Relaxed structures: La4Ni3Sb8

One point defect at a time was put into La4Ni3Sb8: Ni vacancy (site 2 of 3); Sb vacancy (site 3 of 4); La vacancy (13-fold site). The perfect cell has 30 atoms. Its lattice was held, and the atoms relaxed.

La4Ni3Sb8 (P-4m2), relaxed in PBEsol:
{"group": "P-4m2", "cell": {"a": 4.379, "c": 19.549}, "sites": [["La", "2g", 0, 0.5, 0.3825], ["La", "2g", 0, 0.5, 0.8782], ["Ni", "1a", 0, 0, 0], ["Ni", "1b", 0.5, 0.5, 0], ["Ni", "1c", 0.5, 0.5, 0.5], ["Sb", "2e", 0, 0, 0.2517], ["Sb", "2f", 0.5, 0.5, 0.2523], ["Sb", "2g", 0, 0.5, 0.0649], ["Sb", "2g", 0, 0.5, 0.5599]]}

La4Ni3Sb8 (P-4m2), relaxed in r2SCAN+rVV10:
{"group": "P-4m2", "cell": {"a": 4.402, "c": 19.901}, "sites": [["La", "2g", 0, 0.5, 0.3818], ["La", "2g", 0, 0.5, 0.8771], ["Ni", "1a", 0, 0, 0], ["Ni", "1b", 0.5, 0.5, 0], ["Ni", "1c", 0.5, 0.5, 0.5], ["Sb", "2e", 0, 0, 0.2515], ["Sb", "2f", 0.5, 0.5, 0.2522], ["Sb", "2g", 0, 0.5, 0.0628], ["Sb", "2g", 0, 0.5, 0.5584]]}

A neutral Ni vacancy (site 2 of 3) in La4Ni3Sb8 (P-4m2), 30-atom cell, relaxed in r2SCAN:
{"group": "I-42m", "cell": {"a": 6.251, "c": 40.077}, "sites": [["La", "8i", 0.2493, 0.2493, 0.4393], ["La", "8i", 0.25, 0.25, 0.1906], ["Ni", "2b", 0, 0, 0.5], ["Ni", "4c", 0, 0.5, 0], ["Ni", "4e", 0, 0, 0.25], ["Sb", "4e", 0, 0, 0.1258], ["Sb", "4e", 0, 0, 0.3743], ["Sb", "8h", 0, 0.5, 0.1252], ["Sb", "8i", 0.2455, 0.2455, 0.0298], ["Sb", "8i", 0.2499, 0.2499, 0.279]]}

A neutral Ni vacancy (site 2 of 3) in La4Ni3Sb8 (P-4m2), 30-atom cell, relaxed in PBEsol:
{"group": "I-42m", "cell": {"a": 6.193, "c": 39.097}, "sites": [["La", "8i", 0.2488, 0.2488, 0.4398], ["La", "8i", 0.25, 0.25, 0.191], ["Ni", "2b", 0, 0, 0.5], ["Ni", "4c", 0, 0.5, 0], ["Ni", "4e", 0, 0, 0.25], ["Sb", "4e", 0, 0, 0.1259], ["Sb", "4e", 0, 0, 0.3743], ["Sb", "8h", 0, 0.5, 0.1253], ["Sb", "8i", 0.2437, 0.2437, 0.0308], ["Sb", "8i", 0.2499, 0.2499, 0.28]]}

A neutral Ni vacancy (site 2 of 3) in La4Ni3Sb8 (P-4m2), 30-atom cell, relaxed in r2SCAN+rVV10:
{"group": "I-42m", "cell": {"a": 6.226, "c": 39.802}, "sites": [["La", "8i", 0.2492, 0.2492, 0.4394], ["La", "8i", 0.25, 0.25, 0.1907], ["Ni", "2b", 0, 0, 0.5], ["Ni", "4c", 0, 0.5, 0], ["Ni", "4e", 0, 0, 0.25], ["Sb", "4e", 0, 0, 0.1258], ["Sb", "4e", 0, 0, 0.3743], ["Sb", "8h", 0, 0.5, 0.1252], ["Sb", "8i", 0.245, 0.245, 0.03], ["Sb", "8i", 0.2499, 0.2499, 0.2792]]}

A neutral Sb vacancy (site 3 of 4) in La4Ni3Sb8 (P-4m2), 30-atom cell, relaxed in r2SCAN:
29
Lattice="-4.4202 4.4202 0 -4.4202 -4.4202 0 4.4202 0 20.0386" pbc="T T T"
Ni -2.205 -2.21 0.029
Ni -4.42 0.006 0.029
Ni 0 -0.006 0.029
Ni -2.216 2.21 0.029
Sb -6.63 0 1.276
Sb -2.21 0 1.276
La -4.42 -2.21 2.505
La -4.42 2.21 2.542
Sb -2.222 -2.21 5.125
Sb -4.42 -0.037 5.125
Sb 0 0.037 5.125
Sb -2.199 2.21 5.125
La -6.63 0 7.69
La -2.21 0 7.69
Sb -4.42 2.21 8.589
Ni -1.992 -2.21 10.014
Ni -2.428 2.21 10.014
Sb -2.21 0 11.073
Sb 2.21 0 11.073
La 0 2.21 12.332
La 0 -2.21 12.371
Sb -2.226 -2.21 14.96
Sb -4.42 -0.019 14.969
Sb 0 0.019 14.969
Sb -2.194 2.21 14.96
La -2.21 0 17.565
La 2.21 0 17.565
Sb 0 -2.21 18.821
Sb 0 2.21 18.815

A neutral Sb vacancy (site 3 of 4) in La4Ni3Sb8 (P-4m2), 30-atom cell, relaxed in PBEsol:
29
Lattice="-4.379 4.379 0 -4.379 -4.379 0 4.379 0 19.5487" pbc="T T T"
Ni -4.379 -4.354 0.023
Ni -6.544 -2.189 0.023
Ni -2.214 -2.189 0.023
Ni -4.379 -0.025 0.023
Sb -6.568 0 1.293
Sb -2.189 0 1.293
La -4.379 -2.189 2.414
La -4.379 2.189 2.448
Sb -2.19 -2.189 4.997
Sb -4.379 -0.028 5
Sb 0 0.028 5
Sb -2.189 2.189 4.997
La -6.568 0 7.536
La -2.189 0 7.536
Sb -4.379 2.189 8.36
Ni -2.011 -2.189 9.759
Ni -2.368 2.189 9.759
Sb -2.189 0 10.864
Sb 2.189 0 10.864
La 0 -2.189 12.034
La 0 2.189 12.004
Sb -2.199 -2.189 14.586
Sb -4.379 -0.016 14.596
Sb 0 0.016 14.596
Sb -2.18 2.189 14.586
La -2.189 0 17.159
La 2.189 0 17.159
Sb 0 -2.189 18.268
Sb 0 2.189 18.331

A neutral Sb vacancy (site 3 of 4) in La4Ni3Sb8 (P-4m2), 30-atom cell, relaxed in r2SCAN+rVV10:
29
Lattice="-4.4024 4.4024 0 -4.4024 -4.4024 0 4.4024 0 19.9011" pbc="T T T"
Ni -2.204 -2.201 0.028
Ni -4.402 -0.003 0.027
Ni 0 0.003 0.027
Ni -2.198 2.201 0.028
Sb -6.604 0 1.278
Sb -2.201 0 1.278
La -4.402 -2.201 2.483
La -4.402 2.201 2.519
Sb -2.21 -2.201 5.087
Sb -4.402 -0.035 5.089
Sb 0 0.035 5.089
Sb -2.192 2.201 5.087
La -6.604 0 7.647
La -2.201 0 7.647
Sb -4.402 2.201 8.54
Ni -2.006 -2.201 9.936
Ni -2.396 2.201 9.936
Sb -2.201 0 11.011
Sb 2.201 0 11.011
La 0 2.201 12.24
La 0 -2.201 12.282
Sb -2.216 -2.201 14.856
Sb -4.402 -0.018 14.865
Sb 0 0.018 14.865
Sb -2.186 2.201 14.856
La -2.201 0 17.447
La 2.201 0 17.447
Sb 0 -2.201 18.668
Sb 0 2.201 18.682

A neutral La vacancy (13-fold site) in La4Ni3Sb8 (P-4m2), 30-atom cell, relaxed in r2SCAN:
29
Lattice="-4.4202 4.4202 0 -4.4202 -4.4202 0 4.4202 0 20.0386" pbc="T T T"
Sb -6.63 0 1.199
Sb -2.21 0 1.199
La -4.42 2.21 2.556
Sb -4.42 -0.091 4.983
Sb 0 0.091 4.983
Sb -2.27 -2.21 5.07
Sb -2.151 2.21 5.07
La -6.63 0 7.655
La -2.21 0 7.655
Sb -4.42 -2.21 8.854
Sb -4.42 2.21 8.853
Ni -2.21 -2.21 10.022
Ni -2.21 2.21 10.022
Sb -2.21 0 11.184
Sb 2.21 0 11.184
La 0 -2.21 12.392
La 0 2.21 12.402
Sb -2.206 -2.21 14.997
Sb -4.42 0.012 15.012
Sb 0 -0.012 15.012
Sb -2.215 2.21 14.997
La -2.21 0 17.578
La 2.21 0 17.578
Sb 0 2.21 18.49
Sb 0 -2.21 19.156
Ni 0 0.236 20.027
Ni -1.976 2.21 20.031
Ni 1.976 2.21 20.031
Ni 0 4.185 20.027

A neutral La vacancy (13-fold site) in La4Ni3Sb8 (P-4m2), 30-atom cell, relaxed in PBEsol:
29
Lattice="-4.379 4.379 0 -4.379 -4.379 0 4.379 0 19.5487" pbc="T T T"
Sb -6.568 0 1.234
Sb -2.189 0 1.234
La -4.379 2.189 2.453
Sb -2.218 -2.189 4.94
Sb -4.379 -0.069 4.856
Sb 0 0.069 4.856
Sb -2.161 2.189 4.94
La -6.568 0 7.476
La -2.189 0 7.476
Sb -4.379 -2.189 8.586
Sb -4.379 2.189 8.585
Ni -2.189 -2.189 9.771
Ni -2.19 2.189 9.771
Sb -2.189 0 10.94
Sb 2.189 0 10.94
La 0 -2.189 12.074
La 0 2.189 12.084
Sb -2.188 -2.189 14.632
Sb -4.379 0.011 14.646
Sb 0 -0.011 14.646
Sb -2.191 2.189 14.632
La -2.189 0 17.189
La 2.189 0 17.189
Sb 0 2.189 17.95
Sb 0 -2.189 18.696
Ni 0 0.257 19.538
Ni -1.935 2.189 19.541
Ni 1.935 2.189 19.541
Ni 0 4.122 19.538

A neutral La vacancy (13-fold site) in La4Ni3Sb8 (P-4m2), 30-atom cell, relaxed in r2SCAN+rVV10:
29
Lattice="-4.4024 4.4024 0 -4.4024 -4.4024 0 4.4024 0 19.9011" pbc="T T T"
Ni -4.402 0.232 -0.001
Ni -6.372 2.201 0.002
Ni -2.432 2.201 0.002
Ni -4.402 4.17 -0.001
Sb -6.604 0 1.22
Sb -2.201 0 1.22
La -4.402 2.201 2.533
Sb -4.402 -0.095 4.935
Sb 0 0.095 4.935
Sb -2.265 -2.201 5.018
Sb -2.137 2.201 5.018
La -6.604 0 7.593
La -2.201 0 7.593
Sb -4.402 -2.201 8.779
Sb -4.402 2.201 8.777
Ni -2.201 -2.201 9.947
Ni -2.201 2.201 9.947
Sb -2.201 0 11.11
Sb 2.201 0 11.11
La 0 -2.201 12.305
La 0 2.201 12.314
Sb -2.197 -2.201 14.897
Sb -4.402 0.011 14.913
Sb 0 -0.011 14.913
Sb -2.205 2.201 14.897
La -2.201 0 17.469
La 2.201 0 17.469
Sb 0 2.201 18.363
Sb 0 -2.201 19.022
